Relaxed structures: TaNbO5

In TaNbO5, every Nb atom was replaced by V or Sb. Each began in the structure of TaNbO5, and the atoms and the lattice relaxed within its symmetry.

TaVO5 (P4/nmm), relaxed in PBEsol (Quantum ESPRESSO):
{"group": "P4/nmm", "origin": 2, "cell": {"a": 6.789, "c": 3.965}, "sites": [["O", "2c", 0.25, 0.25, 0.7543], ["O", "8i", 0.0407, 0.75, 0.7375], ["Ta", "2c", 0.25, 0.25, 0.2141], ["V", "2b", 0.25, 0.75, 0.5]]}

TaSbO5 (Cmcm), relaxed in PBEsol (Quantum ESPRESSO):
{"group": "Cmcm", "cell": {"a": 3.862, "b": 13.016, "c": 7.651}, "sites": [["O", "4c", 0, 0.0001, 0.25], ["O", "4c", 0, 0.312, 0.25], ["O", "4c", 0, 0.3124, 0.75], ["O", "8f", 0, 0.1483, 0.0014], ["Sb", "4c", 0, 0.1496, 0.75], ["Ta", "4c", 0, 0.143, 0.25]]}

TaVO5 (P21/m), held on the lattice of TaNbO5, relaxed in PBEsol (Quantum ESPRESSO):
{"group": "P2_1/m", "cell": {"a": 3.831, "b": 7.689, "c": 6.749, "beta": 105.55}, "sites": [["O", "2e", 0.1907, 0.75, 0.867], ["O", "2e", 0.1922, 0.25, 0.8622], ["O", "2e", 0.4423, 0.75, 0.5044], ["O", "4f", 0.3478, 0.0115, 0.2059], ["Ta", "2e", 0.3297, 0.75, 0.1954], ["V", "2e", 0.4238, 0.25, 0.2305]]}
